Relaxed structures: WMoSe4

In a sheet of WMoSe4, one Se atom in 24 (next to 2 Mo and 1 W) was replaced by P or Sb. All runs used one cell of 36 atoms, in which the atoms and the in-plane lattice relaxed.

P substituting for Se (next to 2 Mo and 1 W) in a sheet of WMoSe4, 1 in 24, relaxed in PBEsol:
36
Lattice="-5.6534 9.7899 0 -5.6534 -9.7899 0 0 0 16.3587" pbc="T T F"
Se -7.537 -6.525 6.494
Se -4.714 -4.896 6.504
Se -7.532 -3.228 6.506
Se -10.341 -1.613 6.508
Se -4.745 -1.618 6.51
Se -1.884 0 6.5
Se -10.341 1.613 6.508
Se -4.745 1.618 6.51
Se -7.532 3.228 6.506
Se -4.714 4.896 6.504
Se -7.537 6.525 6.494
P -7.534 0 6.594
Mo -6.607 -4.89 8.17
W -9.414 -3.26 8.175
W -3.765 -3.258 8.169
Mo -6.623 -1.599 8.199
Mo -0.944 -1.634 8.169
W -9.371 0 8.19
W -3.765 0 8.174
Mo -6.623 1.599 8.199
Mo -0.944 1.634 8.169
W -9.414 3.26 8.175
W -3.765 3.258 8.169
Mo -6.607 4.89 8.17
Se -4.715 -8.154 9.845
Se -7.536 -6.526 9.84
Se -4.716 -4.892 9.836
Se -4.707 -1.631 9.848
Se -1.879 0 9.838
Se -4.707 1.631 9.848
Se -4.716 4.892 9.836
Se -7.536 6.526 9.84
Se -4.715 8.154 9.845
Se -7.541 -3.268 9.853
Se -7.536 0 9.907
Se -7.541 3.268 9.853

Sb substituting for Se (next to 2 Mo and 1 W) in a sheet of WMoSe4, 1 in 24, relaxed in PBEsol:
36
Lattice="-5.6656 9.8107 0 -5.6656 -9.8107 0 0 0 16.3587" pbc="T T F"
Sb -7.546 0 6.168
Se -7.553 -6.54 6.52
Se -4.722 -4.91 6.526
Se -7.554 -3.266 6.517
Se -10.387 -1.632 6.52
Se -4.726 -1.634 6.519
Se -1.892 0 6.525
Se -10.387 1.632 6.52
Se -4.726 1.634 6.519
Se -7.554 3.266 6.517
Se -4.722 4.91 6.526
Se -7.553 6.54 6.52
Mo -6.618 -4.905 8.19
W -9.432 -3.259 8.19
W -3.771 -3.27 8.19
Mo -6.62 -1.629 8.19
Mo -0.95 -1.637 8.19
W -9.428 0 8.191
W -3.783 0 8.189
Mo -6.62 1.629 8.19
Mo -0.95 1.637 8.19
W -9.432 3.259 8.19
W -3.771 3.27 8.19
Mo -6.618 4.905 8.19
Se -7.551 0 9.845
Se -4.727 -8.179 9.859
Se -7.553 -6.54 9.86
Se -4.722 -4.91 9.851
Se -7.55 -3.271 9.861
Se -4.724 -1.639 9.858
Se -1.893 0 9.853
Se -4.724 1.639 9.858
Se -7.55 3.271 9.861
Se -4.722 4.91 9.851
Se -7.553 6.54 9.86
Se -4.727 8.179 9.859
